Relaxed structures from a DFT study of F on O's site in HfO2 (Pca21)

They can include metastable forms and reference structures, such as a clean host or a free molecule. Learned potentials proposed many of the starting structures, and made any amorphous part.

A periodic cell (FHf32O63, charge +1), relaxed in r2SCAN:
96
Lattice="10.4923 0 0 5.2462 -10.0601 0 5.2462 0 -10.1175" pbc="T T T"
Hf 15.923 -8.888 -10.111
Hf 18.529 -6.209 -10.105
Hf 8.048 -1.181 -10.095
Hf 13.289 -1.188 -10.109
O 19.803 -9.853 -8.857
O 14.514 -4.85 -8.852
O 6.673 -0.092 -8.857
O 14.57 -9.884 -8.833
O 11.87 -5.259 -8.837
O 17.14 -5.216 -8.847
O 9.248 -4.793 -8.846
O 11.931 -0.186 -8.846
F 11.162 -7.857 -8.29
O 16.452 -7.876 -8.31
O 8.613 -7.192 -8.299
O 13.782 -7.223 -8.306
O 11.196 -2.876 -8.31
O 5.951 -2.831 -8.325
O 13.819 -2.169 -8.304
O 8.563 -2.143 -8.277
Hf 18.191 -8.875 -7.577
Hf 15.557 -6.204 -7.579
Hf 12.943 -3.861 -7.582
Hf 7.661 -3.831 -7.588
Hf 5.072 -1.163 -7.577
Hf 10.353 -1.195 -7.572
Hf 13.045 -8.939 -7.538
Hf 10.249 -6.075 -7.536
O 9.086 -9.862 -6.323
O 14.344 -9.888 -6.308
O 6.44 -5.215 -6.321
O 11.691 -5.198 -6.306
O 9.068 -4.826 -6.325
O 14.312 -4.849 -6.317
O 6.468 -0.18 -6.332
O 11.71 -0.179 -6.319
O 7.166 -7.882 -5.771
O 12.399 -7.878 -5.821
O 9.786 -7.194 -5.793
O 15.025 -7.221 -5.787
O 7.159 -2.863 -5.771
O 12.416 -2.846 -5.785
O 4.549 -2.168 -5.783
O 9.797 -2.171 -5.763
Hf 10.667 -8.88 -5.053
Hf 13.299 -1.171 -5.052
Hf 15.927 -8.886 -5.036
Hf 8.035 -6.207 -5.039
Hf 13.287 -6.211 -5.048
Hf 5.409 -3.857 -5.043
Hf 10.682 -3.838 -5.026
Hf 8.041 -1.194 -5.04
O 9.293 -9.869 -3.786
O 14.533 -9.881 -3.794
O 6.66 -5.224 -3.788
O 11.92 -5.217 -3.783
O 14.536 -4.852 -3.785
O 9.29 -4.847 -3.796
O 6.662 -0.188 -3.799
O 11.921 -0.188 -3.791
O 11.206 -7.881 -3.261
O 13.829 -7.216 -3.256
O 3.335 -2.179 -3.251
O 5.956 -7.9 -3.228
O 8.575 -7.206 -3.246
O 5.955 -2.861 -3.24
O 11.212 -2.864 -3.239
O 8.576 -2.185 -3.249
Hf 7.713 -8.89 -2.517
Hf 12.936 -8.887 -2.533
Hf 5.075 -6.213 -2.518
Hf 10.325 -6.201 -2.522
Hf 7.697 -3.868 -2.522
Hf 12.959 -3.861 -2.512
Hf 5.074 -1.178 -2.519
Hf 10.32 -1.191 -2.543
O 14.333 -9.875 -1.274
O 6.461 -5.227 -1.26
O 11.702 -5.221 -1.258
O 3.836 -4.859 -1.254
O 9.081 -4.845 -1.264
O 1.21 -0.216 -1.28
O 6.461 -0.194 -1.263
O 9.075 -9.878 -1.247
O 7.14 -7.904 -0.689
O 12.413 -7.888 -0.723
O 4.543 -7.215 -0.704
O 9.779 -7.214 -0.723
O 1.925 -2.862 -0.705
O 7.165 -2.866 -0.71
O 4.537 -2.177 -0.711
O 9.789 -2.17 -0.724
Hf 5.388 -8.952 -0.09
Hf 8.04 -6.214 -0.002
Hf 5.421 -3.862 -0.005
Hf 10.661 -3.86 -0.002

A periodic cell (FHf32O63, atomic moments summing to 0.8 μB), relaxed in r2SCAN:
96
Lattice="10.4923 0 0 5.2462 -10.0601 0 5.2462 0 -10.1175" pbc="T T T"
Hf 15.921 -8.888 -10.109
Hf 13.289 -6.209 -10.116
Hf 18.527 -6.197 -10.113
Hf 15.911 -3.847 -10.113
Hf 8.048 -1.17 -10.093
Hf 13.294 -1.175 -10.113
O 19.797 -9.829 -8.868
O 9.249 -4.788 -8.856
O 14.514 -4.839 -8.853
O 6.666 -0.081 -8.862
O 14.567 -9.884 -8.844
O 11.875 -5.235 -8.839
O 17.136 -5.214 -8.847
O 11.93 -0.183 -8.845
F 11.171 -7.797 -8.379
O 16.455 -7.873 -8.315
O 8.605 -7.181 -8.306
O 13.783 -7.217 -8.314
O 11.204 -2.863 -8.318
O 5.957 -2.814 -8.328
O 13.826 -2.153 -8.312
O 8.566 -2.14 -8.277
Hf 18.193 -8.868 -7.585
Hf 15.555 -6.203 -7.58
Hf 7.656 -3.824 -7.584
Hf 12.951 -3.844 -7.585
Hf 10.351 -1.182 -7.577
Hf 5.084 -1.127 -7.578
Hf 13.02 -8.927 -7.519
Hf 10.25 -6.068 -7.544
O 9.091 -9.864 -6.329
O 14.366 -9.88 -6.318
O 6.452 -5.233 -6.319
O 11.698 -5.202 -6.31
O 9.082 -4.817 -6.332
O 14.322 -4.84 -6.323
O 6.523 -0.283 -6.288
O 11.722 -0.181 -6.323
O 7.171 -7.884 -5.776
O 12.411 -7.884 -5.819
O 9.786 -7.188 -5.807
O 15.03 -7.222 -5.794
O 7.179 -2.893 -5.757
O 12.422 -2.847 -5.786
O 4.552 -2.174 -5.791
O 9.807 -2.171 -5.767
Hf 10.69 -8.89 -5.084
Hf 13.29 -6.202 -5.055
Hf 5.422 -3.853 -5.051
Hf 13.309 -1.171 -5.059
Hf 15.93 -8.887 -5.047
Hf 8.046 -6.204 -5.048
Hf 10.686 -3.84 -5.03
Hf 8.048 -1.186 -5.045
O 9.291 -9.866 -3.799
O 14.532 -9.874 -3.8
O 6.664 -5.225 -3.788
O 11.919 -5.223 -3.779
O 9.291 -4.846 -3.798
O 14.538 -4.847 -3.792
O 6.662 -0.185 -3.778
O 11.918 -0.193 -3.799
O 11.212 -7.872 -3.277
O 8.577 -7.202 -3.253
O 13.833 -7.21 -3.265
O 3.339 -2.176 -3.255
O 5.956 -7.896 -3.238
O 5.955 -2.857 -3.24
O 11.215 -2.861 -3.244
O 8.581 -2.184 -3.241
Hf 7.716 -8.889 -2.534
Hf 12.93 -8.872 -2.536
Hf 5.077 -6.207 -2.525
Hf 10.327 -6.208 -2.522
Hf 7.699 -3.865 -2.524
Hf 12.959 -3.856 -2.519
Hf 5.077 -1.167 -2.527
Hf 10.32 -1.186 -2.548
O 9.073 -9.874 -1.255
O 14.337 -9.866 -1.282
O 6.462 -5.228 -1.26
O 11.701 -5.209 -1.257
O 3.836 -4.851 -1.261
O 9.083 -4.835 -1.263
O 1.218 -0.218 -1.283
O 6.462 -0.193 -1.256
O 7.145 -7.895 -0.715
O 12.411 -7.878 -0.73
O 4.537 -7.21 -0.721
O 9.782 -7.208 -0.722
O 1.93 -2.854 -0.711
O 7.17 -2.858 -0.715
O 4.539 -2.169 -0.714
O 9.796 -2.161 -0.726
Hf 5.396 -8.941 -0.106
Hf 5.429 -3.852 -0.008

A periodic cell (FHf32O63, charge +1), relaxed in r2SCAN:
96
Lattice="10.4923 0 0 5.2462 -10.0601 0 5.2462 0 -10.1175" pbc="T T T"
Hf 15.905 -8.88 -10.111
Hf 13.284 -6.198 -10.092
Hf 10.664 -3.844 -10.088
Hf 8.041 -1.18 -10.116
O 14.525 -9.871 -8.857
O 19.777 -9.867 -8.856
O 17.145 -5.224 -8.856
O 9.26 -4.844 -8.864
O 6.665 -0.188 -8.852
O 11.902 -0.194 -8.856
O 11.908 -5.215 -8.784
O 14.537 -4.826 -8.844
O 11.197 -7.894 -8.312
O 16.439 -7.894 -8.299
O 8.556 -7.212 -8.324
O 13.827 -7.206 -8.309
O 11.203 -2.857 -8.285
O 5.954 -2.85 -8.319
O 8.581 -2.178 -8.306
O 13.831 -2.157 -8.329
Hf 12.948 -8.883 -7.587
Hf 18.177 -8.907 -7.58
Hf 10.227 -6.261 -7.643
Hf 15.559 -6.207 -7.578
Hf 7.686 -3.853 -7.583
Hf 12.994 -3.793 -7.613
Hf 5.092 -1.158 -7.592
Hf 10.312 -1.162 -7.594
O 9.078 -9.886 -6.325
O 14.322 -9.864 -6.326
F 11.653 -5.261 -6.308
O 6.442 -5.212 -6.314
O 14.254 -4.891 -6.311
O 9.098 -4.834 -6.324
O 6.45 -0.176 -6.319
O 11.711 -0.209 -6.325
O 7.177 -7.895 -5.778
O 12.409 -7.863 -5.784
O 9.789 -7.197 -5.813
O 15.063 -7.219 -5.76
O 7.164 -2.851 -5.779
O 12.39 -2.916 -5.779
O 4.521 -2.207 -5.813
O 9.788 -2.14 -5.763
Hf 10.657 -8.88 -5.056
Hf 8.043 -6.204 -5.052
Hf 8.03 -1.161 -5.053
Hf 13.294 -1.197 -5.061
Hf 15.932 -8.907 -5.049
Hf 13.364 -6.278 -4.969
Hf 5.421 -3.855 -5.04
Hf 10.615 -3.774 -4.978
O 9.285 -9.89 -3.805
O 14.525 -9.867 -3.795
O 6.685 -5.22 -3.772
O 11.923 -5.201 -3.845
O 14.571 -4.866 -3.773
O 9.285 -4.845 -3.778
O 6.654 -0.186 -3.794
O 11.913 -0.201 -3.795
O 11.213 -7.874 -3.267
O 8.592 -7.219 -3.271
O 5.957 -2.854 -3.251
O 3.335 -2.194 -3.268
O 8.583 -2.179 -3.259
O 5.96 -7.896 -3.244
O 13.851 -7.213 -3.207
O 11.188 -2.85 -3.233
Hf 7.703 -8.89 -2.527
Hf 12.931 -8.9 -2.519
Hf 5.117 -6.208 -2.489
Hf 10.315 -6.211 -2.523
Hf 12.959 -3.869 -2.533
Hf 7.7 -3.846 -2.506
Hf 5.071 -1.177 -2.523
Hf 10.316 -1.15 -2.517
O 9.077 -9.877 -1.268
O 14.328 -9.862 -1.269
O 11.705 -5.219 -1.286
O 3.832 -4.84 -1.268
O 9.078 -4.843 -1.254
O 1.212 -0.186 -1.263
O 6.455 -0.185 -1.268
O 6.457 -5.207 -1.225
O 7.164 -7.874 -0.728
O 12.402 -7.886 -0.727
O 4.547 -7.189 -0.687
O 9.781 -7.2 -0.723
O 1.922 -2.862 -0.73
O 7.163 -2.85 -0.705
O 4.543 -2.174 -0.717
O 9.784 -2.166 -0.725
Hf 5.426 -8.885 -0.001
Hf 13.268 -6.192 -0.023
Hf 10.67 -3.85 -0.006
Hf 8.043 -1.157 -0.011

A periodic cell (FHf32O63, charge -1), relaxed in r2SCAN:
96
Lattice="10.4923 0 0 5.2462 -10.0601 0 5.2462 0 -10.1175" pbc="T T T"
Hf 10.672 -8.893 -10.111
Hf 13.316 -6.182 -10.083
Hf 18.527 -6.178 -10.098
Hf 10.677 -3.846 -10.11
Hf 15.953 -3.824 -10.107
O 19.784 -9.882 -8.851
O 14.517 -9.845 -8.882
O 9.319 -4.845 -8.86
O 6.667 -0.181 -8.864
O 11.907 -0.176 -8.879
O 11.936 -5.189 -8.802
O 17.198 -5.194 -8.805
O 14.559 -4.824 -8.831
O 11.231 -2.831 -8.354
O 8.559 -2.153 -8.446
O 11.202 -7.894 -8.294
O 16.436 -7.877 -8.299
O 8.579 -7.249 -8.338
O 13.827 -7.198 -8.296
O 5.947 -2.844 -8.278
O 13.811 -2.166 -8.296
Hf 10.278 -1.179 -7.665
Hf 12.94 -8.879 -7.582
Hf 18.173 -8.916 -7.591
Hf 10.216 -6.246 -7.591
Hf 12.95 -3.803 -7.575
Hf 5.089 -1.163 -7.579
Hf 15.569 -6.192 -7.55
Hf 7.747 -3.764 -7.502
O 8.949 -5.025 -6.398
O 11.7 -0.244 -6.354
O 9.063 -9.887 -6.327
O 14.371 -9.884 -6.34
F 11.714 -5.361 -6.346
O 6.375 -5.19 -6.281
O 14.23 -4.866 -6.291
O 6.46 -0.175 -6.339
O 9.506 -2.416 -6.183
O 7.143 -7.908 -5.801
O 12.428 -7.894 -5.758
O 9.783 -7.254 -5.786
O 4.461 -2.2 -5.803
O 15.031 -7.22 -5.737
O 12.285 -2.89 -5.734
O 7.086 -2.823 -5.738
Hf 15.907 -8.955 -5.052
Hf 10.674 -8.911 -5.057
Hf 8.012 -6.226 -5.056
Hf 13.254 -1.174 -5.051
Hf 13.309 -6.245 -4.964
Hf 5.39 -3.842 -5.034
Hf 8.163 -1.175 -5.025
Hf 10.52 -3.354 -4.706
O 9.293 -9.881 -3.813
O 14.423 -9.709 -3.76
O 6.651 -5.238 -3.773
O 11.894 -5.139 -3.825
O 14.551 -4.856 -3.766
O 9.255 -4.826 -3.809
O 6.653 -0.218 -3.796
O 11.963 -0.1 -3.773
O 11.21 -7.858 -3.268
O 8.619 -2.275 -3.308
O 3.319 -2.184 -3.263
O 5.957 -7.874 -3.236
O 8.601 -7.186 -3.248
O 13.802 -7.147 -3.166
O 5.946 -2.875 -3.227
O 11.235 -2.897 -2.876
Hf 10.338 -6.149 -2.562
Hf 10.326 -1.105 -2.608
Hf 12.915 -8.885 -2.514
Hf 7.727 -8.844 -2.504
Hf 5.097 -6.214 -2.493
Hf 7.691 -3.897 -2.522
Hf 12.989 -3.886 -2.484
Hf 5.088 -1.171 -2.545
O 9.111 -9.851 -1.291
O 14.329 -9.866 -1.27
O 9.108 -4.826 -1.26
O 1.231 -0.166 -1.279
O 6.462 -0.175 -1.278
O 11.738 -5.252 -1.248
O 6.481 -5.226 -1.231
O 3.867 -4.843 -1.24
O 7.176 -7.866 -0.694
O 12.414 -7.882 -0.694
O 4.557 -7.2 -0.687
O 9.79 -7.186 -0.733
O 7.18 -2.848 -0.738
O 4.564 -2.162 -0.749
O 9.796 -2.149 -0.676
O 1.986 -2.902 -0.634
Hf 2.788 -1.155 -0.051
Hf 10.67 -8.86 -0.007
Hf 8.066 -1.177 -0.014

A periodic cell (FHf32O63, atomic moments summing to 0.7 μB), relaxed in r2SCAN:
96
Lattice="10.4923 0 0 5.2462 -10.0601 0 5.2462 0 -10.1175" pbc="T T T"
Hf 10.662 -8.884 -10.098
Hf 15.9 -8.871 -10.103
Hf 13.274 -6.19 -10.077
Hf 15.896 -3.859 -10.106
Hf 10.663 -3.831 -10.098
Hf 8.028 -1.176 -10.114
Hf 13.27 -1.173 -10.104
O 14.515 -9.865 -8.856
O 9.248 -4.819 -8.862
O 11.902 -0.153 -8.851
O 19.769 -9.867 -8.845
O 11.88 -5.219 -8.777
O 17.138 -5.22 -8.846
O 14.519 -4.835 -8.838
O 6.653 -0.191 -8.845
O 11.211 -2.772 -8.39
O 11.193 -7.893 -8.288
O 16.436 -7.88 -8.289
O 8.561 -7.197 -8.316
O 13.816 -7.207 -8.286
O 5.947 -2.858 -8.304
O 8.565 -2.169 -8.304
O 13.81 -2.159 -8.314
Hf 12.934 -8.885 -7.571
Hf 18.185 -8.891 -7.574
Hf 10.243 -6.21 -7.625
Hf 15.548 -6.195 -7.569
Hf 7.688 -3.851 -7.575
Hf 12.924 -3.797 -7.554
Hf 5.076 -1.167 -7.584
Hf 10.308 -1.155 -7.597
O 9.08 -9.886 -6.321
O 14.329 -9.863 -6.323
O 6.442 -5.22 -6.311
O 9.078 -4.868 -6.312
O 14.274 -4.894 -6.299
O 6.449 -0.2 -6.316
O 11.713 -0.219 -6.32
F 11.759 -5.473 -6.23
O 7.17 -7.907 -5.767
O 9.787 -7.216 -5.797
O 7.159 -2.864 -5.768
O 4.526 -2.204 -5.802
O 9.775 -2.146 -5.782
O 12.437 -7.93 -5.73
O 15.064 -7.225 -5.742
O 12.43 -2.927 -5.735
Hf 10.634 -3.809 -5.056
Hf 8.036 -1.17 -5.053
Hf 13.286 -1.193 -5.051
Hf 10.659 -8.892 -5.048
Hf 15.927 -8.921 -5.037
Hf 13.369 -6.291 -4.955
Hf 8.039 -6.217 -5.039
Hf 5.408 -3.867 -5.043
O 9.282 -9.893 -3.797
O 14.521 -9.88 -3.786
O 6.668 -5.234 -3.771
O 11.916 -5.218 -3.812
O 9.276 -4.857 -3.785
O 14.561 -4.876 -3.77
O 6.652 -0.202 -3.784
O 11.909 -0.199 -3.784
O 8.585 -7.225 -3.252
O 5.949 -2.865 -3.252
O 3.337 -2.194 -3.258
O 8.579 -2.186 -3.259
O 5.956 -7.899 -3.232
O 11.202 -7.886 -3.246
O 13.847 -7.227 -3.181
O 11.195 -2.841 -3.247
Hf 7.695 -8.892 -2.514
Hf 12.926 -8.913 -2.506
Hf 5.107 -6.209 -2.48
Hf 10.314 -6.202 -2.523
Hf 7.702 -3.86 -2.523
Hf 12.934 -3.861 -2.533
Hf 5.069 -1.184 -2.522
Hf 10.314 -1.177 -2.508
O 9.071 -9.875 -1.263
O 14.316 -9.866 -1.251
O 11.692 -5.22 -1.266
O 3.822 -4.842 -1.269
O 9.069 -4.843 -1.251
O 1.203 -0.183 -1.254
O 6.442 -0.187 -1.256
O 6.459 -5.215 -1.222
O 7.159 -7.877 -0.709
O 12.396 -7.882 -0.717
O 4.545 -7.186 -0.672
O 9.773 -7.194 -0.707
O 1.902 -2.859 -0.723
O 7.157 -2.848 -0.739
O 4.517 -2.176 -0.732
O 9.775 -2.169 -0.71
Hf 13.266 -6.186 -0.011

A periodic cell (FHf32O63, charge -1), relaxed in r2SCAN:
96
Lattice="10.4923 0 0 5.2462 -10.0601 0 5.2462 0 -10.1175" pbc="T T T"
Hf 13.293 -6.197 -10.112
Hf 18.536 -6.182 -10.097
Hf 15.89 -3.858 -10.096
Hf 8.06 -1.174 -10.068
Hf 15.923 -8.877 -10.047
Hf 13.18 -1.301 -9.971
O 11.834 -5.199 -8.854
O 14.514 -4.874 -8.88
O 9.242 -4.721 -8.88
O 14.604 -9.924 -8.792
O 19.847 -9.845 -8.792
O 17.142 -5.2 -8.841
O 11.468 -2.517 -8.762
O 6.704 -0.083 -8.836
O 12.013 -0.021 -8.834
F 11.185 -7.816 -8.257
O 16.458 -7.817 -8.272
O 13.777 -7.228 -8.301
O 8.634 -7.135 -8.293
O 5.98 -2.82 -8.308
O 8.608 -2.166 -8.251
O 13.863 -2.177 -8.21
Hf 18.234 -8.817 -7.558
Hf 15.537 -6.161 -7.57
Hf 7.673 -3.845 -7.58
Hf 13.065 -8.942 -7.512
Hf 10.298 -5.947 -7.515
Hf 12.742 -3.821 -7.486
Hf 10.379 -1.342 -7.474
Hf 5.082 -1.166 -7.544
O 14.367 -9.883 -6.277
O 9.105 -9.835 -6.289
O 6.443 -5.216 -6.328
O 9.019 -4.863 -6.29
O 14.326 -4.821 -6.319
O 6.484 -0.188 -6.311
O 11.732 -0.195 -6.306
O 11.824 -5.413 -6.214
O 9.792 -7.197 -5.766
O 15.037 -7.222 -5.77
O 7.163 -2.861 -5.764
O 7.161 -7.898 -5.737
O 12.448 -7.95 -5.748
O 12.45 -2.826 -5.7
O 4.57 -2.13 -5.734
O 9.772 -2.112 -5.647
Hf 5.39 -3.858 -5.063
Hf 10.697 -3.866 -5.147
Hf 10.684 -8.858 -5.033
Hf 15.922 -8.915 -5.029
Hf 8.033 -6.229 -5.022
Hf 13.316 -6.22 -5.021
Hf 8.028 -1.177 -5.007
Hf 13.31 -1.13 -5.022
O 9.291 -9.852 -3.754
O 6.631 -5.241 -3.81
O 11.914 -5.206 -3.757
O 9.283 -4.855 -3.815
O 14.526 -4.851 -3.787
O 6.655 -0.186 -3.753
O 11.915 -0.176 -3.767
O 14.526 -9.869 -3.745
O 5.936 -2.865 -3.272
O 5.95 -7.896 -3.217
O 11.201 -7.873 -3.233
O 8.566 -7.201 -3.212
O 13.824 -7.226 -3.202
O 11.195 -2.845 -3.217
O 3.327 -2.16 -3.236
O 8.559 -2.178 -3.234
Hf 7.706 -3.886 -2.587
Hf 7.694 -8.884 -2.483
Hf 12.931 -8.902 -2.466
Hf 5.059 -6.217 -2.516
Hf 10.331 -6.178 -2.524
Hf 12.921 -3.829 -2.512
Hf 5.075 -1.18 -2.513
Hf 10.281 -1.212 -2.493
O 6.469 -5.244 -1.281
O 3.828 -4.862 -1.276
O 9.075 -4.841 -1.284
O 1.179 -0.208 -1.251
O 9.043 -9.874 -1.215
O 14.284 -9.891 -1.199
O 11.689 -5.203 -1.241
O 6.399 -0.181 -1.218
O 7.169 -2.868 -0.883
O 4.492 -2.197 -0.767
O 7.129 -7.896 -0.666
O 12.399 -7.854 -0.702
O 4.541 -7.215 -0.69
O 9.769 -7.204 -0.706
O 1.91 -2.845 -0.686
O 9.755 -2.175 -0.664
Hf 5.364 -8.955 -0.05
Hf 5.446 -3.841 -0.077

A periodic cell (FHf32O63, charge -1), relaxed in r2SCAN:
96
Lattice="10.4923 0 0 5.2462 -10.0601 0 5.2462 0 -10.1175" pbc="T T T"
Hf 18.582 -6.247 -10.071
Hf 10.681 -3.894 -10.077
Hf 15.939 -3.873 -10.106
O 14.594 -9.922 -8.881
O 19.829 -9.883 -8.907
O 11.955 -0.201 -8.852
O 6.691 -0.118 -8.893
O 11.955 -5.279 -8.8
O 17.186 -5.228 -8.833
O 9.341 -4.87 -8.797
O 14.561 -4.87 -8.848
F 11.128 -7.869 -8.533
O 13.849 -7.279 -8.397
O 16.464 -7.895 -8.301
O 11.229 -2.87 -8.316
O 5.981 -2.845 -8.321
O 8.583 -2.184 -8.297
O 13.847 -2.188 -8.318
O 8.634 -7.228 -8.248
Hf 13.038 -8.947 -7.619
Hf 18.208 -8.901 -7.579
Hf 15.544 -6.22 -7.575
Hf 7.706 -3.865 -7.558
Hf 5.076 -1.174 -7.586
Hf 10.363 -1.203 -7.6
Hf 12.964 -3.876 -7.535
Hf 10.37 -6.22 -7.406
O 9.086 -9.917 -6.385
O 14.351 -9.872 -6.371
O 12.101 -7.559 -6.353
O 6.423 -5.245 -6.309
O 11.628 -5.061 -6.301
O 9.049 -4.889 -6.305
O 14.291 -4.921 -6.312
O 6.527 -0.171 -6.348
O 11.705 -0.196 -6.332
O 7.142 -7.907 -5.77
O 14.958 -7.295 -5.798
O 7.158 -2.879 -5.761
O 12.417 -2.811 -5.767
O 4.559 -2.204 -5.804
O 9.777 -2.173 -5.795
O 9.752 -7.214 -5.671
Hf 15.92 -8.93 -5.051
Hf 13.329 -1.155 -5.065
Hf 8.022 -1.138 -5.056
Hf 10.892 -8.837 -4.98
Hf 13.233 -6.434 -4.968
Hf 8.022 -6.232 -5.024
Hf 5.389 -3.894 -5.038
Hf 10.648 -3.822 -5.019
O 14.565 -9.961 -3.823
O 9.293 -9.864 -3.82
O 6.64 -5.253 -3.778
O 11.887 -5.277 -3.787
O 14.512 -4.882 -3.785
O 9.26 -4.84 -3.788
O 11.921 -0.218 -3.816
O 6.564 -0.39 -3.749
O 3.338 -2.207 -3.257
O 8.586 -2.219 -3.256
O 5.939 -7.931 -3.245
O 8.535 -7.181 -3.198
O 5.921 -2.94 -3.208
O 11.223 -2.905 -3.226
O 11.126 -7.91 -3.133
O 13.85 -7.162 -3.119
Hf 12.919 -8.91 -2.673
Hf 7.737 -8.915 -2.555
Hf 5.09 -6.218 -2.503
Hf 10.309 -6.186 -2.507
Hf 7.685 -3.872 -2.523
Hf 12.972 -3.921 -2.535
Hf 5.063 -1.202 -2.527
Hf 10.331 -1.231 -2.548
O 9.093 -9.901 -1.276
O 14.353 -9.9 -1.331
O 11.716 -5.233 -1.251
O 9.09 -4.845 -1.256
O 1.246 -0.258 -1.316
O 6.476 -0.205 -1.267
O 6.475 -5.244 -1.23
O 3.856 -4.862 -1.23
O 7.165 -7.928 -0.743
O 12.443 -7.898 -0.692
O 4.574 -7.227 -0.699
O 9.801 -7.211 -0.715
O 1.944 -2.886 -0.718
O 7.183 -2.878 -0.709
O 4.558 -2.207 -0.688
O 9.809 -2.189 -0.721
Hf 5.394 -8.986 -0.164
Hf 10.72 -8.881 -0.018
Hf 8.052 -6.232 -0.013
Hf 2.829 -1.21 -0.004
Hf 8.052 -1.185 -0.021

A periodic cell (FHf64O127, charge +1), relaxed in r2SCAN:
192
Lattice="0 10.0601 10.1175 0 10.0601 -10.1175 -10.4923 10.0601 0" pbc="T T T"
O -1.183 10.271 -8.854
O -3.841 14.902 -8.851
O -6.459 15.288 -8.847
O -1.879 12.928 -8.298
O -7.174 17.968 -8.286
Hf -0.177 8.893 -7.572
Hf -2.798 11.247 -7.575
Hf -5.424 13.923 -7.577
Hf -8.045 16.269 -7.577
O -1.415 10.257 -6.323
O -4.043 14.91 -6.317
O -6.668 15.281 -6.319
O -9.279 19.947 -6.331
O -0.707 7.895 -5.778
O -3.333 12.239 -5.772
O -5.956 12.921 -5.77
O -0.713 12.925 -5.792
O -8.583 17.266 -5.769
O -3.339 17.274 -5.781
O -5.954 17.945 -5.768
O -8.594 22.311 -5.818
Hf -2.455 8.892 -5.05
Hf -5.079 11.238 -5.047
Hf -7.701 13.921 -5.049
Hf -2.462 13.913 -5.035
Hf -10.328 16.268 -5.045
Hf -5.078 16.264 -5.043
Hf -7.7 18.927 -5.028
Hf -10.323 21.304 -5.047
O -1.208 5.22 -3.785
O -3.833 9.877 -3.789
O -6.455 10.254 -3.781
O -1.209 10.253 -3.793
O -9.083 14.903 -3.788
O -3.834 14.906 -3.786
O -6.458 15.277 -3.787
O -1.207 15.277 -3.794
O -9.079 19.943 -3.796
O -3.829 19.937 -3.788
O -6.45 20.305 -3.785
O -9.071 24.971 -3.783
O -1.919 17.942 -3.252
O -9.782 22.307 -3.259
O -7.16 22.972 -3.255
O -1.919 7.89 -3.248
O -4.543 12.24 -3.243
O -7.172 12.92 -3.237
O -1.918 12.916 -3.247
O -9.787 17.269 -3.241
O -4.543 17.266 -3.241
O -7.166 17.945 -3.237
Hf -0.174 3.857 -2.518
Hf -2.796 6.209 -2.518
Hf -5.423 8.887 -2.515
Hf -0.177 8.893 -2.522
Hf -8.039 11.236 -2.52
Hf -2.801 11.236 -2.518
Hf -5.425 13.918 -2.515
Hf -0.172 13.921 -2.517
Hf -8.047 16.261 -2.517
Hf -2.801 16.265 -2.517
Hf -5.417 18.948 -2.513
Hf -8.041 21.295 -2.518
O -1.417 5.21 -1.256
O -4.046 9.878 -1.258
O -1.421 10.25 -1.263
O -9.287 14.904 -1.257
O -4.047 14.908 -1.259
O -6.667 15.279 -1.26
O -1.42 15.281 -1.262
O -9.289 19.936 -1.263
O -4.036 19.937 -1.258
O -6.663 20.31 -1.257
O -9.289 24.971 -1.258
O -6.675 10.248 -1.245
O -0.703 2.85 -0.698
O -3.333 7.206 -0.71
O -5.96 7.889 -0.707
O -0.713 7.888 -0.717
O -8.607 12.225 -0.688
O -3.339 12.241 -0.713
O -5.972 12.916 -0.711
O -0.712 12.92 -0.717
O -8.58 17.262 -0.705
O -3.336 17.267 -0.711
O -5.956 17.948 -0.711
O -0.712 17.955 -0.721
O -8.579 22.301 -0.721
O -3.326 22.296 -0.714
O -5.955 22.978 -0.715
O -8.574 27.33 -0.71
Hf -10.355 11.17 -0.089
Hf -2.456 3.856 0.009
Hf -5.079 6.198 -0.002
Hf -7.697 8.884 0.023
Hf -2.453 8.893 0.009
Hf -5.073 11.24 0.011
Hf -7.709 13.916 0.002
Hf -2.454 13.923 0.011
Hf -10.323 16.275 0.001
Hf -5.084 16.264 0.013
Hf -7.697 18.949 0.013
Hf -2.459 18.938 0.014
Hf -10.322 21.3 0.009
Hf -5.074 21.298 0.013
Hf -7.701 23.978 0.015
Hf -10.323 26.332 0.008
O -1.243 5.265 1.273
O -3.826 9.88 1.271
O -9.068 9.976 1.259
O -6.432 10.243 1.289
O -1.205 10.255 1.267
O -9.123 14.866 1.285
O -3.841 14.908 1.27
O -6.478 15.268 1.268
O -1.21 15.289 1.271
O -9.076 19.937 1.269
O -3.82 19.944 1.271
O -6.449 20.308 1.273
O -9.081 24.977 1.271
O -4.55 7.204 1.806
O -1.928 7.905 1.824
O -4.555 12.241 1.819
F -9.825 12.267 1.835
O -7.215 12.9 1.814
O -1.923 12.925 1.816
O -9.795 17.257 1.816
O -4.545 17.268 1.814
O -7.168 17.945 1.82
O -1.922 17.96 1.818
O -9.786 22.303 1.813
O -4.528 22.307 1.814
O -7.162 22.98 1.815
O -9.778 27.357 1.8
Hf -2.825 6.228 2.53
Hf -5.401 8.876 2.546
Hf -0.174 8.894 2.537
Hf -2.797 11.243 2.539
Hf -5.432 13.92 2.541
Hf -0.176 13.922 2.54
Hf -8.052 16.269 2.541
Hf -2.804 16.269 2.539
Hf -5.419 18.949 2.544
Hf -8.046 21.299 2.542
Hf -0.245 3.987 2.582
Hf -7.95 11.186 2.583
O -1.425 5.232 3.794
O -4.041 9.881 3.802
O -6.651 10.235 3.814
O -1.419 10.254 3.794
O -9.304 14.928 3.814
O -4.055 14.907 3.795
O -6.679 15.273 3.8
O -1.425 15.283 3.8
O -9.29 19.942 3.796
O -4.039 19.943 3.797
O -6.664 20.313 3.802
O -9.293 24.974 3.798
O -3.333 12.241 4.349
O -5.97 12.901 4.33
O -0.708 12.923 4.348
O -8.575 17.275 4.344
O -3.332 17.268 4.345
O -5.952 17.951 4.346
O -8.58 22.3 4.349
O -0.707 7.896 4.35
Hf -2.455 8.894 5.062
Hf -5.066 11.241 5.08
Hf -7.704 13.917 5.072
Hf -2.452 13.923 5.07
Hf -10.315 16.29 5.091
Hf -5.077 16.271 5.072
Hf -7.695 18.954 5.068
Hf -10.323 21.3 5.068
O -1.212 10.248 6.323
O -3.83 14.909 6.327
O -6.452 15.276 6.328
O -9.077 19.938 6.323
O -4.537 12.239 6.875
O -1.917 12.92 6.877
O -9.78 17.265 6.878
O -4.543 17.266 6.88
O -7.164 17.949 6.874
O -9.793 22.286 6.892
Hf -0.183 8.874 7.573
Hf -2.803 11.242 7.591
Hf -5.421 13.919 7.598
Hf -8.033 16.266 7.604
O -1.409 10.251 8.848
O -9.292 19.91 8.837
O -4.039 14.902 8.855
O -6.662 15.275 8.857
